Computed properties of Nb2MoRh (Fm-3m)

Nb2MoRh was derived from Nb2MoRu (Fm-3m) by replacing Ru by Rh.

Our DFT code relaxed the cell in r2SCAN, with our DFT code's soft PAW datasets, plane waves to 500 eV, Gaussian smearing of 0.1 eV. A copy was also relaxed with PBEsol (our DFT code).

Computing times, on virtual CPUs of a shared AMD EPYC server
Method | k-points | One run
r2SCAN (our DFT code) | 11×11×11 | 14 s on 1 CPU
PBEsol (our DFT code) | 11×11×11 | 12 s on 1 CPU
MVS (VASP) | 11×11×11 | not given
MS2 (VASP) | 11×11×11 | not given
HSE06 (our DFT code) | 9×9×9 | 30 s on 4 CPUs
PBEsol+DMFT (w2dynamics) | 16×16×16 | not given
One run is the wall time to compute the 4-atom cell from scratch, at fixed geometry with those k-points, plus any analysis of its bands, orbitals and charges, which differs between methods. DMFT's k-points and times are for primitive cells, which can have fewer atoms, and one run covers its bands and all the iterations of its loop.

The plasma energy is the unscreened one, from the bands' slopes on the Fermi surface, which was sampled on a fine grid of its own, and not on the k-mesh. It is not the plasmon's energy, which is shifted by transitions between bands. Among metals that have been measured, Drude fits to optical data mostly come within 10% of such values for simple and noble metals. They are up to about 40% lower for transition metals and their compounds, and lower still for strongly correlated ones. The product ρλ of resistivity and mean free path follows from the Fermi surface alone, which was sampled on a fine grid of its own, and not on the k-mesh. It assumes one mean free path λ for all electrons, and gives neither ρ nor λ by itself. The smaller it is, the less resistivity a thin film's or wire's surfaces add. As a guide to real films it is rough: among metals that have been measured, fits to resistivity against thickness match it for some, and are larger for most, at times tenfold.

Property | r2SCAN | PBEsol
Formation energy (eV/atom) | −0.232 | −0.205
Volume per atom (Å³) | 16.28 | 15.93
Drude plasma energy (mean over directions), in eV | 5.43 | 5.43
Resistivity times mean free path, ρλ (mean over directions), in 10⁻¹⁶ Ω m² | 7.67 | 7.39

It has no band gap in r2SCAN, and the states at the Fermi level are mainly Nb d and Rh d. It has none in HSE06 either. Dynamical mean-field theory (PBEsol+DMFT in w2dynamics; U = 3.2 eV and J = 0.53 eV on Mo d; U = 3 eV and J = 0.48 eV on Nb d; U = 4.5 eV and J = 0.67 eV on Rh d) describes the paramagnet at 600 K. Such results depend on U and J. The paramagnet is a Fermi liquid. It has a mass enhancement of 1.1 and no large unscreened d moment.

At 0 K, PBEsol finds an imaginary vibration in a supercell of 500 atoms, which may only come from too few k-points, though PBEsol in the program GPAW finds no imaginary vibration at the zone centre.

The crystal is cubic (Fm-3m). Its primitive cell in JSON:
{"lattice_angstrom": [[0.0, 3.1929, 3.1929], [3.1929, 0.0, 3.1929], [3.1929, 3.1929, 0.0]], "species": ["Nb", "Nb", "Mo", "Rh"], "fractional": [[0.25, 0.25, 0.25], [0.75, 0.75, 0.75], [0.0, 0.0, 0.0], [0.5, 0.5, 0.5]]}